Relaxed structures: SiGeO4

Films of SiGeO4 with (110) faces were cut to different thicknesses. Each has the bulk's composition, and bare surfaces. Indices refer to the conventional cell of the ordered crystal (I41md). On the tetragonal axes of the simpler crystal in which Ge and Si aren't told apart, (110) is of the type {100}. The in-plane lattice was held at the bulk's, and all atoms relaxed.

The (110) surface of SiGeO4 (I41md), 4.3 Å film, relaxed in r2SCAN (VASP):
12
Lattice="5.1198 -0.0028 0 -2.1022 4.6683 0 0 0 16.8359" pbc="T T F"
O 2.923 3.187 6.419
O 1.299 0.702 6.454
Ge 1.694 2.226 7.31
Si -1.944 4.553 7.406
O 1.514 4.07 8.001
O -0.044 1.594 8.099
O -1.095 3.928 8.737
O 2.565 1.736 8.835
Si -0.893 2.219 9.43
Ge 0.643 4.56 9.526
O 3.974 0.853 10.417
O 0.248 3.036 10.382

The (110) surface of SiGeO4 (I41md), 6.5 Å film, relaxed in r2SCAN (VASP):
18
Lattice="5.1198 -0.0028 0 -2.1022 4.6683 0 0 0 18.9912" pbc="T T F"
O 1.207 0.751 6.45
O 2.816 3.26 6.411
Ge 1.587 2.286 7.299
Si -2.029 4.612 7.415
O -0.082 1.642 8.148
O 1.477 4.082 8.066
O 2.6 1.709 8.713
O -1.081 3.928 8.697
Ge 2.566 0.008 9.496
Si 4.062 2.321 9.496
O 4.103 0.737 10.278
O 0.415 2.96 10.295
O 3.04 2.931 10.843
O 1.609 0.688 10.925
Si 1.428 2.376 11.576
Ge 5.045 0.049 11.692
O 1.699 3.742 12.542
O 0.309 1.572 12.58

The (110) surface of SiGeO4 (I41md), 8.6 Å film, relaxed in r2SCAN (VASP):
24
Lattice="5.1198 -0.0028 0 -2.1022 4.6683 0 0 0 21.1464" pbc="T T F"
O 1.246 0.727 6.444
O 2.862 3.229 6.404
Ge 1.638 2.257 7.3
Si -1.987 4.582 7.408
O 1.521 4.054 8.059
O -0.027 1.605 8.159
O 2.654 1.68 8.707
O -1.044 3.896 8.689
Si -1 2.293 9.487
Ge 0.506 4.64 9.492
O 4.092 0.734 10.31
O 0.421 2.966 10.318
O 1.532 0.735 10.836
O 2.981 2.965 10.829
Si 1.56 2.291 11.659
Ge -2.054 4.641 11.654
O 0.095 1.682 12.439
O 1.516 3.895 12.457
O 2.533 1.604 12.987
O -1.039 4.056 13.087
Si 0.573 4.581 13.738
Ge -0.922 2.258 13.847
O 3.806 0.726 14.703
O 0.302 3.231 14.742
